Crystal record: La2NiN2 (I4/mmm)

The starting structure is a calculated one from the Alexandria database (agm002346438).

The geometry is from r2SCAN (our DFT code, 500 eV cutoff) under symmetry constraints. Values from PBEsol (our DFT code), the machine-learned potential MACE-MPA-0 and TM (VASP) follow a separate relaxation.

Computing times, on virtual CPUs of a shared AMD EPYC server
Method | k-points | One run
r2SCAN (our DFT code) | 11×11×11 | 53 s on 1 CPU
r2SCAN (VASP) | 11×11×11 | not given
PBEsol (our DFT code) | 11×11×11 | 32 s on 1 CPU
r2SCAN+rVV10 (VASP) | 11×11×11 | not given
TM (VASP) | 11×11×11 | not given
HSE06 (our DFT code) | 9×9×9 | 40 s on 6 CPUs
HSE12 (our DFT code) | 9×9×9 | 41 s on 6 CPUs
MACE-MPA-0 | n/a | under 1 s on 1 CPU
PBEsol+DMFT (w2dynamics) | 10×10×10 | not given
One run is the wall time to compute the 5-atom cell from scratch, at fixed geometry with those k-points, plus any analysis of its bands, orbitals and charges, which differs between methods. DMFT's k-points and times are for primitive cells, which can have fewer atoms, and one run covers its bands and all the iterations of its loop.

The properties listed below are for a state with no moment on Ni. TM is Tao and Mo's meta-GGA, which comes from an expansion of the density matrix. The density of states is a broadened average over interpolated bands, and can be 20% or more from the value at the Fermi level itself.

The crystal is tetragonal (I4/mmm). Its primitive cell in POSCAR format:
La2NiN2
1.0
0 -3.7604 0
-3.7604 0 0
1.8802 -1.8802 -6.022
N Ni La
2 1 2
Direct
0.1551 0.8449 0.6897
0.8449 0.1551 0.3103
0 0 0
0.3538 0.6462 0.2923
0.6462 0.3538 0.7077

Property | Method and value
Formation energy (eV/atom) | r2SCAN gives −1.255, PBEsol gives −1.184, MACE-MPA-0 gives −1.117, TM gives −1.150
Volume per atom (Å³) | r2SCAN gives 17.03, PBEsol gives 16.50, MACE-MPA-0 gives 17.01, TM gives 16.76
Bulk modulus (GPa) | PBEsol gives 122, MACE-MPA-0 gives 96
Density of states at E_F (states/eV per atom) | r2SCAN gives 0.23, PBEsol gives 0.26, TM gives 0.26
Shear modulus (GPa) | PBEsol gives 56, MACE-MPA-0 gives 38
Debye temperature from elasticity (K) | PBEsol gives 361, MACE-MPA-0 gives 301
Highest phonon at Γ (cm⁻¹) | r2SCAN gives 552, PBEsol gives 570, MACE-MPA-0 gives 447

It has no band gap in r2SCAN, and the states at the Fermi level are mainly Ni d and N p. Dynamical mean-field theory (PBEsol+DMFT in w2dynamics; U = 8.9 eV and J = 0.93 eV on Ni d; a static U of 6 eV on N p; no 4f states) describes the paramagnet at 600 K. Such results depend on U and J, and some true Mott insulators stay metals. The paramagnet is a Fermi liquid. It has a mass enhancement of 1.1 and no large unscreened d moment.

At 0 K, r2SCAN finds no imaginary vibration at the zone centre.